Relaxed structures: NbTi5C2N2

Biaxial strain was applied to NbTi5C2N2 in the (001) plane. Positive strain is tensile. Indices refer to the conventional cell of the ordered crystal (C2). On the hexagonal axes of the simpler crystal in which Ti and Nb aren't told apart, (001) is of the type {0001}. The atoms and the rest of the lattice relaxed, so that the only stress is the imposed one.

NbTi5C2N2 (C2), -2% biaxial strain in the (001) plane, relaxed in r2SCAN (VASP):
{"group": "C2", "cell": {"a": 8.924, "b": 5.185, "c": 5.786, "beta": 121.21}, "sites": [["C", "4c", 0.0886, 0.2464, 0.7725], ["N", "4c", 0.0913, 0.7532, 0.2661], ["Nb", "2b", 0, 0.5755, 0.5], ["Ti", "2a", 0, 0.4339, 0], ["Ti", "4c", 0.1609, 0.9101, 0.0013], ["Ti", "4c", 0.1639, 0.0857, 0.5001]]}

NbTi5C2N2 (C2), -2% biaxial strain in the (001) plane, relaxed in PBEsol (VASP):
{"group": "C2", "cell": {"a": 8.866, "b": 5.143, "c": 5.743, "beta": 121.28}, "sites": [["C", "4c", 0.0888, 0.2465, 0.7715], ["N", "4c", 0.0916, 0.7529, 0.2666], ["Nb", "2b", 0, 0.5766, 0.5], ["Ti", "2a", 0, 0.4335, 0], ["Ti", "4c", 0.1603, 0.91, 0.0015], ["Ti", "4c", 0.1638, 0.0855, 0.5001]]}

NbTi5C2N2 (C2), -1% biaxial strain in the (001) plane, relaxed in r2SCAN (VASP):
{"group": "C2", "cell": {"a": 9.015, "b": 5.238, "c": 5.773, "beta": 121.63}, "sites": [["C", "4c", 0.0889, 0.2464, 0.7736], ["N", "4c", 0.0918, 0.7532, 0.2678], ["Nb", "2b", 0, 0.5748, 0.5], ["Ti", "2a", 0, 0.4344, 0], ["Ti", "4c", 0.1607, 0.9098, 0.0015], ["Ti", "4c", 0.1636, 0.086, 0.5001]]}

NbTi5C2N2 (C2), -1% biaxial strain in the (001) plane, relaxed in PBEsol (VASP):
{"group": "C2", "cell": {"a": 8.956, "b": 5.196, "c": 5.728, "beta": 121.71}, "sites": [["C", "4c", 0.0891, 0.2466, 0.7725], ["N", "4c", 0.092, 0.7528, 0.2682], ["Nb", "2b", 0, 0.5759, 0.5], ["Ti", "2a", 0, 0.4342, 0], ["Ti", "4c", 0.1601, 0.9097, 0.0016], ["Ti", "4c", 0.1634, 0.0859, 0.5]]}

NbTi5C2N2 (C2), +1% biaxial strain in the (001) plane, relaxed in r2SCAN (VASP):
{"group": "C2", "cell": {"a": 9.197, "b": 5.343, "c": 5.752, "beta": 122.46}, "sites": [["C", "4c", 0.0894, 0.2465, 0.7757], ["N", "4c", 0.0925, 0.7531, 0.2711], ["Nb", "2b", 0, 0.5734, 0.5], ["Ti", "2a", 0, 0.4356, 0], ["Ti", "4c", 0.1605, 0.9093, 0.0018], ["Ti", "4c", 0.1632, 0.0865, 0.5002]]}

NbTi5C2N2 (C2), +1% biaxial strain in the (001) plane, relaxed in PBEsol (VASP):
{"group": "C2", "cell": {"a": 9.137, "b": 5.301, "c": 5.702, "beta": 122.56}, "sites": [["C", "4c", 0.0897, 0.2467, 0.7748], ["N", "4c", 0.0928, 0.7528, 0.2715], ["Nb", "2b", 0, 0.5743, 0.5], ["Ti", "2a", 0, 0.4354, 0], ["Ti", "4c", 0.1597, 0.9092, 0.002], ["Ti", "4c", 0.1629, 0.0864, 0.5001]]}

NbTi5C2N2 (C2), +2% biaxial strain in the (001) plane, relaxed in r2SCAN (VASP):
{"group": "C2", "cell": {"a": 9.288, "b": 5.396, "c": 5.743, "beta": 122.89}, "sites": [["C", "4c", 0.0896, 0.2466, 0.7768], ["N", "4c", 0.0929, 0.7531, 0.2728], ["Nb", "2b", 0, 0.5726, 0.5], ["Ti", "2a", 0, 0.4362, 0], ["Ti", "4c", 0.1604, 0.9092, 0.0021], ["Ti", "4c", 0.163, 0.0867, 0.5003]]}

NbTi5C2N2 (C2), +2% biaxial strain in the (001) plane, relaxed in PBEsol (VASP):
{"group": "C2", "cell": {"a": 9.228, "b": 5.353, "c": 5.692, "beta": 122.99}, "sites": [["C", "4c", 0.09, 0.2468, 0.7759], ["N", "4c", 0.0931, 0.7527, 0.2731], ["Nb", "2b", 0, 0.5735, 0.5], ["Ti", "2a", 0, 0.4362, 0], ["Ti", "4c", 0.1596, 0.909, 0.0022], ["Ti", "4c", 0.1626, 0.0867, 0.5001]]}

NbTi5C2N2 (C2), +2% biaxial strain in the (001) plane, other dimensions held, relaxed in r2SCAN (VASP):
{"group": "C2", "cell": {"a": 9.288, "b": 5.396, "c": 5.794, "beta": 122.56}, "sites": [["C", "4c", 0.0895, 0.2468, 0.7763], ["N", "4c", 0.0925, 0.7529, 0.2719], ["Nb", "2b", 0, 0.5722, 0.5], ["Ti", "2a", 0, 0.4366, 0], ["Ti", "4c", 0.1602, 0.9092, 0.002], ["Ti", "4c", 0.1627, 0.0868, 0.5002]]}

NbTi5C2N2 (C2), +2% biaxial strain in the (001) plane, other dimensions held, relaxed in PBEsol (VASP):
{"group": "C2", "cell": {"a": 9.228, "b": 5.353, "c": 5.747, "beta": 122.65}, "sites": [["C", "4c", 0.0898, 0.247, 0.7754], ["N", "4c", 0.0928, 0.7525, 0.2723], ["Nb", "2b", 0, 0.5731, 0.5], ["Ti", "2a", 0, 0.4365, 0], ["Ti", "4c", 0.1593, 0.909, 0.0022], ["Ti", "4c", 0.1623, 0.0868, 0.5]]}
